Ba2AuGaO4 (P4/mmm)

Ba2AuGaO4 was derived from Ca2AuGaO4 (P4/mmm; itself made from SrFeO2 by substitution) by replacing Ca by Ba.

How was it computed?
VASP relaxed the cell in PBE, with PBE PAW potentials (O, Ga_d, Ba_sv, Au), a 520 eV cutoff, Gaussian smearing of 0.1 eV. A copy was also relaxed with the machine-learned potential SevenNet-0.

Computing times, on virtual CPUs of a shared server
Method | k-points | One run
PBE (VASP) | 10×10×6 | 2.5 min on 4 CPUs
r2SCAN (VASP) | 10×10×6 | 6.4 min on 8 CPUs
SevenNet-0 | n/a | under 1 s on 1 CPU
One run is the wall time to compute the 8-atom cell from scratch, at fixed geometry with those k-points, plus any analysis of its bands, orbitals and charges, which differs between methods.

A machine-learned potential finds that this structure, once disturbed, distorts and gains at least 144 meV per atom. The density of states is a broadened average over interpolated bands, and can be 20% or more from the value at the Fermi level itself. The k-mesh alone can make changes of about 3% in the density of states, so its trend here is hardly resolved.

Where are the atoms?
data_Ba2AuGaO4
_symmetry_space_group_name_H-M 'P4/mmm'
_symmetry_Int_Tables_number 123
_cell_length_a 4.287
_cell_length_b 4.287
_cell_length_c 7.551
_cell_angle_alpha 90
_cell_angle_beta 90
_cell_angle_gamma 90
loop_
_atom_site_label
_atom_site_fract_x
_atom_site_fract_y
_atom_site_fract_z
O1 0 0.5 0
O2 0 0.5 0.5
Ba1 0.5 0.5 0.2467
Ga1 0 0 0.5
Au1 0 0 0

What is known of its stability?
At 0 K, SevenNet-0 finds it unstable, with imaginary vibration at the zone centre (down to 178i cm⁻¹).

What does the calculation predict?
Formation energy (eV/atom): PBE gives −1.621, SevenNet-0 gives −1.686
Volume per atom (Å³): PBE gives 17.34, SevenNet-0 gives 17.14
Bulk modulus (GPa): SevenNet-0 gives 81
Density of states at E_F (states/eV per atom): PBE gives 0.15

It has no band gap in PBE.